Relaxed structures: Ge2Si4C

The amount of Ga in Ge2Si4C was varied, by putting it in place of one Ge atom (next to 2 Ge and 2 Si) in cells of 42, 28 and 14 atoms. In each cell the atoms and the lattice relaxed.

Ga substituting for Ge (next to 2 Ge and 2 Si) in Ge2Si4C (Cm), 8.33% Ga, relaxed in LDA:
42
Lattice="-0.5926 6.0517 -5.3912 0.5926 -6.0517 -5.3911 -10.9879 0.0228 0" pbc="T T T"
Ge -4.881 -1.78 -8.969
Si -0.223 -1.601 -8.987
C -9.669 -0.451 -8.994
C -5.553 0.077 -8.974
Si -4.03 1.197 -8.986
Si -10.303 1.341 -8.985
Si -8.126 -3.059 -7.159
Si -3.584 -2.517 -7.163
Si -1.633 -1.271 -7.193
Si -8.745 -0.828 -7.194
Ge -6.614 0.385 -7.189
Si -2.629 0.832 -7.187
Ge -0.618 2.065 -7.185
Ge -7.273 2.71 -7.212
Ge -6.017 -5.642 -5.391
Si -2.038 -5.224 -5.391
Ge -0.03 -3.983 -5.391
Ga -6.645 -3.35 -5.391
Ge -4.92 -1.766 -5.391
Si -0.231 -1.599 -5.391
C -9.672 -0.457 -5.391
C -5.56 0.114 -5.391
Si -4.027 1.208 -5.391
Si -10.291 1.337 -5.391
Si -8.697 2.992 -5.391
Si -4.184 3.539 -5.391
Si -2.228 4.781 -5.391
Si -9.315 5.235 -5.391
Si -8.126 -3.059 -3.624
Si -3.584 -2.517 -3.619
Si -1.633 -1.271 -3.589
Si -8.745 -0.828 -3.589
Ge -6.614 0.385 -3.593
Si -2.629 0.832 -3.595
Ge -0.618 2.065 -3.598
Ge -7.273 2.71 -3.571
Ge -4.881 -1.779 -1.814
Si -0.224 -1.601 -1.795
C -9.669 -0.451 -1.788
C -5.553 0.077 -1.809
Si -4.03 1.197 -1.797
Si -10.303 1.341 -1.798

Ga substituting for Ge (next to 2 Ge and 2 Si) in Ge2Si4C (Cm), 12.5% Ga, relaxed in LDA:
28
Lattice="-0.6003 6.0622 1.7865 -0.0002 -0.0005 7.1475 11.0203 -0.0333 -3.574" pbc="T T T"
Si 6.98 1.174 -1.789
Ge 4.39 0.378 -0.001
Si 8.379 0.79 0.003
Ge 10.375 2.043 0.002
Ga 3.765 2.67 0.006
Ge 5.489 4.258 -0.011
Si 10.192 4.43 0
C 5.451 0.044 1.798
Si 6.968 1.171 1.787
Si 0.687 1.32 1.8
Si 2.261 2.978 1.764
Si 6.822 3.511 1.768
Si 8.777 4.752 1.793
Si 1.666 5.215 1.791
Ge 4.391 0.353 3.576
Si 8.393 0.807 3.57
Ge 10.403 2.042 3.572
Ge 3.724 2.682 3.568
Ge 5.524 4.247 3.582
Si 10.207 4.427 3.573
C 0.714 5.591 3.578
Si 0.696 1.321 5.349
C 5.456 0.067 5.351
Si 2.275 2.977 5.382
Si 6.843 3.506 5.378
Si 8.783 4.765 5.353
Si 1.652 5.213 5.356
C 0.726 5.589 7.142

Ga substituting for Ge (next to 2 Ge and 2 Si) in Ge2Si4C (Cm), 25% Ga, relaxed in LDA:
14
Lattice="0 0 -3.5047 0.6291 -6.0926 1.7524 -11.1357 0.0749 0" pbc="T T T"
Ge -6.061 -5.684 -1.752
Si -2.03 -5.254 -1.752
Ge -0.042 -3.989 -1.752
Ga -6.684 -3.378 -1.752
Ge -4.961 -1.774 -1.752
Si -0.204 -1.596 -1.752
C -9.805 -0.383 -1.752
C -4.98 -6.003 0
Si -3.474 -4.869 0
Si -9.829 -4.689 0
Si -8.284 -3.015 0
Si -3.585 -2.53 0
Si -1.655 -1.26 0
Si -8.852 -0.767 0
